AlMoCN (P3m1)

This crystal was derived from CrMoCN (P3m1; itself made from MoN by substitution) by replacing Cr by Al.

How was it computed?
PBE: plane-wave DFT (VASP), gave the structure
SevenNet-l3i5: machine-learned potential, relaxed for itself

Computing times, on virtual CPUs of a shared server
Method | k-points | One run
PBE (VASP) | 15×15×7 | 50 s on 1 CPU
SevenNet-l3i5 | n/a | under 1 s on 1 CPU
One run is the wall time to compute the 4-atom cell from scratch, at fixed geometry with those k-points, plus any analysis of its bands, orbitals and charges, which differs between methods.

A machine-learned potential finds that this structure, once disturbed, distorts and gains at least 6 meV per atom. The density of states is a broadened average over interpolated bands, and can be 20% or more from the value at the Fermi level itself. The formation energy's elemental references include diamond-cubic C. The Fermi velocity is from interpolated bands, which at times puts it 10 to 20% too low.

Where are the atoms?
The crystal is trigonal (P3m1). Its primitive cell in extended XYZ format, in Å:
4
Lattice="2.9201 0 0 -1.46 2.5289 0 0 0 5.295" pbc="T T T"
C 0 0 1.259
N 1.46 0.843 4.084
Al 0 1.686 5.276
Mo 0 1.686 2.618

What does the calculation predict?
Formation energy (eV/atom): PBE gives −0.269, SevenNet-l3i5 gives −0.194
Volume per atom (Å³): PBE gives 9.78, SevenNet-l3i5 gives 9.75
Density of states at E_F (states/eV per atom): PBE gives 0.34
Mean Fermi velocity (10⁵ m/s): PBE gives 3.5

It has no band gap in PBE, and the states at the Fermi level are mainly Mo d.

What is known of its stability?
At 0 K, SevenNet-l3i5 finds it unstable, with imaginary vibration at the zone centre (down to 104i cm⁻¹).